Trigonal Cd2SnS2Te from first principles

This crystal was built from Pb2SnS2Te (P3m1; itself made from PbS by substitution) by replacing Pb by Cd.

The geometry is from r2SCAN (VASP, 500 eV cutoff) under symmetry constraints. Single-point runs followed with TASK (VASP). Values from PBEsol (GPAW) and the machine-learned potential PET-MAD-S 1.6 follow a separate relaxation.

Computing times, on virtual CPUs of a shared Intel Xeon server
Method | k-points | One run
r2SCAN (VASP) | 10×10×4 | not given
r2SCAN (GPAW) | 10×10×4 | 3.1 min on 6 CPUs
PBEsol (GPAW) | 10×10×4 | 2.3 min on 2 CPUs
SCAN (VASP) | 10×10×4 | not given
TASK (VASP) | 10×10×4 | not given
HSE06 (VASP) | 10×10×4 | not given
PET-MAD-S 1.6 | n/a | under 1 s on 1 CPU
One run is the wall time to compute the 6-atom cell from scratch, at fixed geometry with those k-points, plus any analysis of its bands, orbitals and charges, which differs between methods. HSE06 (VASP) takes its exact exchange from every second k-point along each axis.

A machine-learned potential finds that this structure, once disturbed, distorts and gains at least 87 meV per atom. Spin-orbit coupling is left out of the properties listed below, though the crystal holds Te. The formation energy's elemental references include the S8 molecule. TASK is a meta-GGA for band gaps, whose exchange depends strongly on the kinetic energy density, with LDA correlation. The density of states is a broadened average over interpolated bands, and can be 20% or more from the value at the Fermi level itself.

{"space_group": "P3m1 (No. 156)", "abc_angstrom": [4.092, 4.092, 10.014], "angles": [90, 90, 120], "sites": [["S", "1b", 0.3333, 0.6667, 0.8397], ["S", "1c", 0.6667, 0.3333, 0.1378], ["Sn", "1b", 0.3333, 0.6667, 0.3129], ["Te", "1a", 0, 0, 0.5081], ["Cd", "1a", 0, 0, 0.0007], ["Cd", "1c", 0.6667, 0.3333, 0.7009]]}

Property | r2SCAN | PBEsol | PET-MAD-S 1.6 | TASK
Band gap (eV) | 0.00 | 0.00 | n/a | 0.14
Formation energy (eV/atom) | −0.485 | −0.407 | −0.513 | n/a
Volume per atom (Å³) | 24.20 | 23.12 | 24.06 | n/a
Bulk modulus (GPa) | n/a | n/a | 56 | n/a
Density of states at E_F (states/eV per atom) | 0.09 | 0.13 | n/a | n/a

It has no band gap in r2SCAN, and the states at the Fermi level are mainly S p, Te p and Sn s.

At 0 K, PET-MAD-S 1.6 finds a vibration that is very soft or unstable.